Relaxed structures: YAgS2

Films of YAgS2 with (100) faces were cut to different thicknesses. Each has the bulk's composition, and bare surfaces. Indices refer to the conventional cell of the ordered crystal (C2). The in-plane lattice was held at the bulk's, and all atoms relaxed.

YAgS2 (C2), relaxed in r2SCAN+D3(BJ)-ATM:
{"group": "C2", "cell": {"a": 6.818, "b": 4.046, "c": 6.472, "beta": 100.76}, "sites": [["Ag", "2a", 0, 0.989, 0], ["S", "4c", 0.2047, 0.7481, 0.7332], ["Y", "2b", 0, 0.252, 0.5]]}

YAgS2 (C2), relaxed in HSE06:
{"group": "C2", "cell": {"a": 6.817, "b": 4.072, "c": 6.554, "beta": 100.67}, "sites": [["Ag", "2a", 0, 0.9886, 0], ["S", "4c", 0.2038, 0.7482, 0.7294], ["Y", "2b", 0, 0.2523, 0.5]]}

The (100) surface of YAgS2 (C2), 6.6 Å film, relaxed in r2SCAN:
8
Lattice="6.5107 0 0 0 4.0683 0 0 0 19.0115" pbc="T T F"
S 5.462 1.258 6.488
Y 4.393 3.293 7.754
Ag 0.385 1.258 8.469
S 2.791 1.258 8.904
S 5.64 3.293 10.108
Ag 1.536 3.293 10.542
Y 4.039 1.258 11.258
S 2.97 3.293 12.524

The (100) surface of YAgS2 (C2), 6.6 Å film, relaxed in PBEsol:
8
Lattice="6.3199 0 0 0 4.0493 0 0 0 19.0115" pbc="T T F"
S 5.35 1.253 6.531
Y 4.272 3.277 7.771
Ag 0.257 1.253 8.636
S 2.692 1.253 8.892
S 5.492 3.277 10.119
Ag 1.608 3.277 10.376
Y 3.912 1.253 11.24
S 2.835 3.277 12.48

The (100) surface of YAgS2 (C2), 6.6 Å film, relaxed in r2SCAN+D3(BJ)-ATM:
8
Lattice="6.4724 0 0 0 4.0473 0 0 0 19.0115" pbc="T T F"
S 5.435 1.252 6.483
Y 4.359 3.276 7.75
Ag 0.364 1.252 8.489
S 2.771 1.252 8.909
S 5.611 3.276 10.103
Ag 1.545 3.276 10.523
Y 4.023 1.252 11.261
S 2.947 3.276 12.529

The (100) surface of YAgS2 (C2), 10.0 Å film, relaxed in r2SCAN:
12
Lattice="6.5107 0 0 0 4.0683 0 0 0 22.3301" pbc="T T F"
S 5.371 1.153 6.417
Y 4.377 3.192 7.763
Ag 0.595 1.199 8.102
S 2.846 1.137 9.035
S 5.92 3.152 9.925
Ag 1.281 0.407 11.165
Y 4.536 1.13 11.165
S 3.151 3.152 12.405
S 6.226 1.137 13.295
Ag 1.966 1.199 14.229
Y 4.695 3.192 14.567
S 3.701 1.153 15.913

The (100) surface of YAgS2 (C2), 10.0 Å film, relaxed in PBEsol:
12
Lattice="6.3199 0 0 0 4.0493 0 0 0 22.3301" pbc="T T F"
S 5.164 1.143 6.468
Y 4.188 3.175 7.805
Ag 0.384 1.188 8.323
S 2.704 1.13 9.082
S 5.757 3.133 9.929
Ag 1.243 0.444 11.165
Y 4.403 1.122 11.165
S 3.049 3.133 12.401
S 6.102 1.13 13.248
Ag 2.102 1.188 14.007
Y 4.618 3.175 14.525
S 3.642 1.143 15.862

The (100) surface of YAgS2 (C2), 10.0 Å film, relaxed in r2SCAN+D3(BJ)-ATM:
12
Lattice="6.4724 0 0 0 4.0473 0 0 0 22.3301" pbc="T T F"
S 5.322 1.146 6.416
Y 4.328 3.174 7.768
Ag 0.561 1.194 8.125
S 2.814 1.133 9.05
S 5.887 3.131 9.921
Ag 1.273 0.418 11.165
Y 4.509 1.121 11.165
S 3.131 3.131 12.41
S 6.205 1.133 13.281
Ag 1.985 1.194 14.205
Y 4.69 3.174 14.563
S 3.696 1.146 15.914

The (100) surface of YAgS2 (C2), 10.0 Å film, relaxed in HSE06:
12
Lattice="6.5577 0 0 0 4.0716 0 0 0 22.3301" pbc="T T F"
S 5.44 1.163 6.42
Y 4.457 3.203 7.768
Ag 0.712 1.2 7.985
S 2.913 1.142 9.008
S 5.956 3.163 9.944
Ag 1.29 0.343 11.165
Y 4.569 1.135 11.165
S 3.181 3.163 12.386
S 6.225 1.142 13.322
Ag 1.868 1.2 14.345
Y 4.68 3.203 14.562
S 3.697 1.163 15.91

The (100) surface of YAgS2 (C2), 13.3 Å film, relaxed in r2SCAN:
16
Lattice="6.5107 0 0 0 4.0683 0 0 0 25.6487" pbc="T T F"
S 5.356 1.118 6.401
Y 4.36 3.158 7.744
Ag 0.581 1.168 8.087
S 2.835 1.098 9.025
S 5.888 3.118 9.903
Ag 1.387 0.228 11.061
Y 4.532 1.111 11.176
S 3.258 3.136 12.52
S 6.455 1.102 13.128
Y 5.18 3.145 14.473
Ag 1.815 2.262 14.587
S 3.824 1.084 15.746
S 0.366 3.133 16.623
Ag 2.621 3.202 17.562
Y 5.352 1.124 17.905
S 4.356 3.152 19.248

The (100) surface of YAgS2 (C2), 13.3 Å film, relaxed in PBEsol:
16
Lattice="6.3199 0 0 0 4.0493 0 0 0 25.6487" pbc="T T F"
S 5.169 1.103 6.471
Y 4.186 3.137 7.803
Ag 0.379 1.152 8.335
S 2.707 1.09 9.078
S 5.725 3.093 9.939
Ag 1.334 0.278 11.095
Y 4.386 1.1 11.195
S 3.126 3.117 12.525
S 6.301 1.092 13.124
Y 5.041 3.124 14.454
Ag 1.773 2.302 14.554
S 3.702 1.069 15.71
S 0.401 3.115 16.57
Ag 2.728 3.176 17.314
Y 5.241 1.112 17.846
S 4.258 3.128 19.178

The (100) surface of YAgS2 (C2), 13.3 Å film, relaxed in r2SCAN+D3(BJ)-ATM:
16
Lattice="6.4724 0 0 0 4.0473 0 0 0 25.6487" pbc="T T F"
S 5.315 1.111 6.403
Y 4.317 3.141 7.751
Ag 0.55 1.164 8.118
S 2.809 1.097 9.041
S 5.857 3.098 9.904
Ag 1.376 0.234 11.071
Y 4.505 1.101 11.179
S 3.232 3.116 12.522
S 6.423 1.093 13.127
Y 5.15 3.125 14.47
Ag 1.807 2.258 14.577
S 3.798 1.074 15.745
S 0.374 3.121 16.608
Ag 2.632 3.187 17.531
Y 5.338 1.117 17.898
S 4.34 3.135 19.246

The (100) surface of YAgS2 (C2), 13.3 Å film, relaxed in HSE06:
16
Lattice="6.5577 0 0 0 4.0716 0 0 0 25.6487" pbc="T T F"
S 5.413 1.126 6.412
Y 4.431 3.168 7.758
Ag 0.679 1.17 7.992
S 2.892 1.1 9.014
S 5.93 3.134 9.918
Ag 1.414 0.183 11.061
Y 4.579 1.119 11.177
S 3.304 3.147 12.512
S 6.478 1.112 13.136
Y 5.204 3.155 14.472
Ag 1.811 2.218 14.588
S 3.852 1.098 15.731
S 0.333 3.136 16.635
Ag 2.545 3.206 17.657
Y 5.352 1.132 17.891
S 4.37 3.162 19.237

The (100) surface of YAgS2 (C2), 16.6 Å film, relaxed in r2SCAN:
20
Lattice="6.5107 0 0 0 4.0683 0 0 0 28.9673" pbc="T T F"
S 5.358 1.098 6.379
Y 4.363 3.139 7.723
Ag 0.589 1.148 8.057
S 2.839 1.079 9.007
S 5.896 3.1 9.879
Ag 1.392 0.196 11.048
Y 4.544 1.092 11.153
S 3.273 3.122 12.497
S 6.436 1.079 13.116
Ag 1.921 2.098 14.484
Y 5.176 3.134 14.484
S 3.916 1.079 15.852
S 0.569 3.122 16.47
Y 5.808 1.092 17.814
Ag 2.45 0.196 17.919
S 4.456 3.1 19.089
S 1.003 1.079 19.96
Ag 3.252 1.148 20.91
Y 5.989 3.139 21.244
S 4.994 1.098 22.589

The (100) surface of YAgS2 (C2), 16.6 Å film, relaxed in PBEsol:
20
Lattice="6.3199 0 0 0 4.0493 0 0 0 28.9673" pbc="T T F"
S 5.171 1.082 6.47
Y 4.19 3.116 7.803
Ag 0.386 1.13 8.33
S 2.711 1.07 9.081
S 5.736 3.072 9.934
Ag 1.336 0.249 11.105
Y 4.397 1.078 11.19
S 3.141 3.1 12.515
S 6.277 1.066 13.137
Ag 1.865 2.138 14.484
Y 5.024 3.111 14.484
S 3.772 1.066 15.83
S 0.588 3.1 16.452
Y 5.652 1.078 17.777
Ag 2.394 0.249 17.862
S 4.313 3.072 19.033
S 1.018 1.07 19.886
Ag 3.343 1.13 20.637
Y 5.859 3.116 21.165
S 4.878 1.082 22.498

The (100) surface of YAgS2 (C2), 16.6 Å film, relaxed in r2SCAN+D3(BJ)-ATM:
20
Lattice="6.4724 0 0 0 4.0473 0 0 0 28.9673" pbc="T T F"
S 5.317 1.093 6.386
Y 4.321 3.123 7.735
Ag 0.559 1.145 8.095
S 2.813 1.079 9.028
S 5.866 3.079 9.884
Ag 1.381 0.203 11.064
Y 4.517 1.083 11.16
S 3.248 3.103 12.503
S 6.405 1.07 13.118
Ag 1.91 2.086 14.484
Y 5.146 3.113 14.484
S 3.886 1.07 15.849
S 0.571 3.103 16.465
Y 5.774 1.083 17.807
Ag 2.438 0.203 17.903
S 4.425 3.079 19.084
S 1.006 1.079 19.94
Ag 3.261 1.145 20.872
Y 5.971 3.123 21.232
S 4.974 1.093 22.581

The (100) surface of YAgS2 (C2), 16.6 Å film, relaxed in HSE06:
20
Lattice="6.5577 0 0 0 4.0716 0 0 0 28.9673" pbc="T T F"
S 5.42 1.105 6.395
Y 4.438 3.147 7.741
Ag 0.693 1.146 7.967
S 2.9 1.079 8.999
S 5.941 3.113 9.899
Ag 1.422 0.155 11.049
Y 4.596 1.099 11.16
S 3.322 3.131 12.496
S 6.469 1.09 13.124
Ag 1.935 2.095 14.484
Y 5.214 3.145 14.484
S 3.958 1.09 15.843
S 0.547 3.131 16.472
Y 5.831 1.099 17.807
Ag 2.447 0.155 17.918
S 4.486 3.113 19.068
S 0.969 1.079 19.968
Ag 3.177 1.146 21
Y 5.989 3.147 21.226
S 5.007 1.105 22.572
